Relaxed structures: Cs2SnI6

A uniaxial stress strained Cs2SnI6 along [111]. Positive strain is tensile. The atoms and the rest of the lattice relaxed, so that the only stress is the imposed one.

Cs2SnI6 (Fm-3m), -2% uniaxial strain along [111], relaxed in PBE (VASP):
{"group": "R-3m", "cell": {"a": 8.563, "c": 20.449}, "sites": [["Cs", "6c", 0, 0, 0.2511], ["I", "18h", 0.0125, 0.5063, 0.7486], ["Sn", "3a", 0, 0, 0]]}

Cs2SnI6 (Fm-3m), -1% uniaxial strain along [111], relaxed in PBE (VASP):
{"group": "R-3m", "cell": {"a": 8.54, "c": 20.657}, "sites": [["Cs", "6c", 0, 0, 0.2505], ["I", "18h", 0.0118, 0.5059, 0.7479], ["Sn", "3a", 0, 0, 0]]}

Cs2SnI6 (Fm-3m), +1% uniaxial strain along [111], relaxed in PBE (VASP):
{"group": "R-3m", "cell": {"a": 8.5, "c": 21.075}, "sites": [["Cs", "6c", 0, 0, 0.2497], ["I", "18h", 0.0106, 0.5053, 0.7465], ["Sn", "3a", 0, 0, 0]]}

Cs2SnI6 (Fm-3m), +2% uniaxial strain along [111], relaxed in PBE (VASP):
{"group": "R-3m", "cell": {"a": 8.483, "c": 21.283}, "sites": [["Cs", "6c", 0, 0, 0.2495], ["I", "18h", 0.0101, 0.5051, 0.7459], ["Sn", "3a", 0, 0, 0]]}

Cs2SnI6 (Fm-3m), +2% uniaxial strain along [111], other dimensions held, relaxed in PBE (VASP):
{"group": "R-3m", "cell": {"a": 8.519, "c": 21.283}, "sites": [["Cs", "6c", 0, 0, 0.2497], ["I", "18h", 0.0112, 0.5056, 0.7458], ["Sn", "3a", 0, 0, 0]]}
